Relaxed structures: VO2

In VO2, one V atom in 8 was replaced by Ti or Mo. All runs used one cell of 24 atoms, in which the atoms and the lattice relaxed.

Ti substituting for V in VO2 (P42/mnm), 1 in 8, spin-polarized, relaxed in r2SCAN:
{"group": "Immm", "cell": {"a": 6.42, "b": 6.435, "c": 11.412}, "sites": [["O", "4g", 0, 0.1929, 0], ["O", "4h", 0, 0.2014, 0.5], ["O", "8l", 0, 0.1995, 0.2469], ["O", "8m", 0.1995, 0.5, 0.3729], ["O", "8m", 0.2007, 0.5, 0.1276], ["Ti", "2d", 0, 0.5, 0], ["V", "2b", 0, 0.5, 0.5], ["V", "4i", 0, 0, 0.1286], ["V", "4i", 0, 0, 0.3771], ["V", "4j", 0, 0.5, 0.2553]]}

Ti substituting for V in VO2 (P42/mnm), 1 in 8, spin-polarized, relaxed in PBEsol:
{"group": "Immm", "cell": {"a": 6.413, "b": 6.433, "c": 11.293}, "sites": [["O", "4g", 0, 0.1942, 0], ["O", "4h", 0, 0.1989, 0.5], ["O", "8l", 0, 0.202, 0.2486], ["O", "8m", 0.2009, 0.5, 0.3756], ["O", "8m", 0.2011, 0.5, 0.1291], ["Ti", "2d", 0, 0.5, 0], ["V", "2b", 0, 0.5, 0.5], ["V", "4i", 0, 0, 0.1287], ["V", "4i", 0, 0, 0.3745], ["V", "4j", 0, 0.5, 0.2538]]}

Ti substituting for V in VO2 (P42/mnm), 1 in 8, spin-polarized, relaxed in r2SCAN+rVV10:
{"group": "Immm", "cell": {"a": 6.404, "b": 6.419, "c": 11.395}, "sites": [["O", "4g", 0, 0.1934, 0], ["O", "4h", 0, 0.2015, 0.5], ["O", "8l", 0, 0.1999, 0.247], ["O", "8m", 0.2, 0.5, 0.3732], ["O", "8m", 0.2009, 0.5, 0.1278], ["Ti", "2d", 0, 0.5, 0], ["V", "2b", 0, 0.5, 0.5], ["V", "4i", 0, 0, 0.1286], ["V", "4i", 0, 0, 0.377], ["V", "4j", 0, 0.5, 0.2551]]}

Ti substituting for V in VO2 (P42/mnm), 1 in 8, spin-polarized, relaxed in HSE06:
{"group": "Immm", "cell": {"a": 6.36, "b": 6.371, "c": 11.577}, "sites": [["O", "4g", 0, 0.1967, 0], ["O", "4h", 0, 0.2023, 0.5], ["O", "8l", 0, 0.1977, 0.2466], ["O", "8m", 0.1969, 0.5, 0.3717], ["O", "8m", 0.2029, 0.5, 0.1266], ["Ti", "2d", 0, 0.5, 0], ["V", "2b", 0, 0.5, 0.5], ["V", "4i", 0, 0, 0.1262], ["V", "4i", 0, 0, 0.3727], ["V", "4j", 0, 0.5, 0.2538]]}

Mo substituting for V in VO2 (P42/mnm), 1 in 8, spin-polarized, relaxed in r2SCAN:
{"group": "Immm", "cell": {"a": 6.431, "b": 6.504, "c": 11.476}, "sites": [["Mo", "2b", 0, 0.5, 0.5], ["O", "4e", 0.1955, 0, 0], ["O", "4f", 0.2016, 0, 0.5], ["O", "8l", 0, 0.2986, 0.1277], ["O", "8l", 0, 0.3018, 0.3772], ["O", "8m", 0.2018, 0, 0.2488], ["V", "2d", 0, 0.5, 0], ["V", "4i", 0, 0, 0.1311], ["V", "4i", 0, 0, 0.3758], ["V", "4j", 0, 0.5, 0.2393]]}

Mo substituting for V in VO2 (P42/mnm), 1 in 8, spin-polarized, relaxed in PBEsol:
{"group": "Immm", "cell": {"a": 6.439, "b": 6.478, "c": 11.285}, "sites": [["Mo", "2b", 0, 0.5, 0.5], ["O", "4e", 0.1978, 0, 0], ["O", "4f", 0.1993, 0, 0.5], ["O", "8l", 0, 0.2954, 0.3735], ["O", "8l", 0, 0.2983, 0.1246], ["O", "8m", 0.2042, 0, 0.2486], ["V", "2d", 0, 0.5, 0], ["V", "4i", 0, 0, 0.1314], ["V", "4i", 0, 0, 0.3743], ["V", "4j", 0, 0.5, 0.2446]]}

Mo substituting for V in VO2 (P42/mnm), 1 in 8, spin-polarized, relaxed in r2SCAN+rVV10:
{"group": "Immm", "cell": {"a": 6.416, "b": 6.484, "c": 11.453}, "sites": [["Mo", "2b", 0, 0.5, 0.5], ["O", "4e", 0.1958, 0, 0], ["O", "4f", 0.2016, 0, 0.5], ["O", "8l", 0, 0.2983, 0.1273], ["O", "8l", 0, 0.301, 0.3767], ["O", "8m", 0.2022, 0, 0.2487], ["V", "2d", 0, 0.5, 0], ["V", "4i", 0, 0, 0.131], ["V", "4i", 0, 0, 0.3755], ["V", "4j", 0, 0.5, 0.2396]]}

Mo substituting for V in VO2 (P42/mnm), 1 in 8, spin-polarized, relaxed in HSE06:
{"group": "Immm", "cell": {"a": 6.449, "b": 6.524, "c": 11.451}, "sites": [["Mo", "2b", 0, 0.5, 0.5], ["O", "4e", 0.1991, 0, 0], ["O", "4f", 0.2041, 0, 0.5], ["O", "8l", 0, 0.2969, 0.1323], ["O", "8l", 0, 0.305, 0.3796], ["O", "8m", 0.1999, 0, 0.2484], ["V", "2d", 0, 0.5, 0], ["V", "4i", 0, 0, 0.1347], ["V", "4i", 0, 0, 0.3813], ["V", "4j", 0, 0.5, 0.2387]]}
